Magnetic moments of CdNi2S2O10 (Fddd)

The starting structure is that of CdV2P2O10 (Fdd2), with V replaced by Ni, and P replaced by S.

VASP relaxed the atoms and the lattice in PBE+U, with PBE PAW potentials (O, S, Ni_pv, Cd), a 520 eV cutoff, Gaussian smearing of 0.05 eV, U = 6.2 eV on Ni d and 4×4×4 k-points along the computed cell's own vectors. r2SCAN was run once at that geometry, with no U, from the same starting spins. The spins are collinear and spin–orbit coupling is left out, so no moment has an orbital part. An atom's moment is the part within a sphere round it, so the atoms' moments needn't add up to the cell's. In a test, such moments on V to Ni lay typically 0.2 to 0.4 μB from measured ordered moments. In a test, a search of spin orders like the one below ended with antiparallel spins for three in four known antiferromagnets, and with parallel ones for seven in eight ferromagnets.

Computing times, on virtual CPUs of a shared Intel Xeon server
Method | k-points | Work | Runs | Total CPU time
PBE+U (VASP) | 4×4×4 | 1 cell of 30 atoms, relaxed | 18 | 23 h
r2SCAN (VASP) | 4×4×4 | 1 cell of 30 atoms, fixed geometry | 1 | 1.7 h
A total includes any relaxation, mostly from another method's geometry, and further runs for band edges, spin states, other properties or references, whose cells and meshes can differ.

The PBE+U formation energy is against the pure elements, each relaxed by the same method but with no U on Ni. It includes the fitted corrections of Wang et al. (2021) that the Materials Project uses: −0.687 eV for each O and −2.541 eV for each Ni. In a test on known compounds, such values lay typically 0.05 eV per atom from measured enthalpies, and over 0.18 in one case of ten. It doesn't show whether the crystal is stable against other compounds.

The crystal is orthorhombic (Fddd). Its 30-atom cell in fractional coordinates:
a, b, c = 8.329, 7.13, 9.598 Å; α, β, γ = 57.47°, 46.2°, 76.32°
O 0.6009 0.3198 0.8744
O 0.6356 0.9166 0.3892
O 0.1914 0.8608 0.3334
O 0.3074 0.9938 0.9792
O 0.9657 0.706 0.321
O 0.2708 0.5304 0.9426
O 0.6927 0.7937 0.7063
O 0.3756 0.0451 0.6491
O 0.7937 0.6927 0.8073
O 0.9938 0.3074 0.7196
O 0.5304 0.2708 0.2562
O 0.5437 0.4427 0.5573
O 0.3198 0.6009 0.2049
O 0.0451 0.3756 0.9302
O 0.2427 0.929 0.544
O 0.4427 0.5437 0.4563
O 0.9166 0.6356 0.0586
O 0.706 0.9657 0.0073
O 0.8608 0.1914 0.6144
O 0.929 0.2427 0.2843
S 0.7897 0.1967 0.8033
S 0.0397 0.4467 0.0533
S 0.1967 0.7897 0.2103
S 0.4467 0.0397 0.4603
Ni 0.6182 0.1182 0.6318
Ni 0.6182 0.6182 0.1318
Ni 0.1182 0.6182 0.6318
Ni 0.6182 0.6182 0.6318
Cd 0.9932 0.9932 0.0068
Cd 0.2432 0.2432 0.2568

Spin moments in μB, in the same order of atoms:
PBE+U: −0.02 −0.02 0.02 0.02 −0.02 −0.02 0.00 0.02 0.00 0.02 −0.02 0.00 −0.02 0.02 0.02 0.00 −0.02 −0.02 0.02 0.02 0.00 0.00 0.00 0.00 1.77 −1.77 1.77 −1.77 0.00 0.00
r2SCAN: −0.03 −0.03 0.03 0.02 −0.02 −0.02 0.00 0.03 0.00 0.02 −0.02 0.00 −0.03 0.03 0.02 0.00 −0.03 −0.02 0.03 0.02 0.00 0.00 0.00 0.00 1.65 −1.65 1.65 −1.65 0.00 0.00

Property | Method and value
Net spin moment of the 30-atom cell | PBE+U gives 0.00 μB, r2SCAN gives 0.00 μB
Formation energy | PBE+U gives −1.519 eV/atom
Volume | PBE+U gives 11.27 Å³ per atom

In PBE+U the state given has antiparallel spins that cancel, and a gap at the computed k-points. Its spins started with sizes of 1 μB on Ni. The crystal was first relaxed from a start with parallel spins, and two other patterns of signs were then tried at that geometry. The lower lay 15 meV per atom of Ni below the first state, so it was relaxed in its turn and is the one given. The first had parallel spins, with a net moment of 8.00 μB for this cell. An order that wasn't tried may lie lower. The relaxation kept the symmetry of the atoms and their starting spins. Any distortions of under 0.02 Å were then averaged out. The crystal started in the space group Fdd2 and ended in Fddd. That change may belong to this one state at 0 K, and need not be seen in a sample.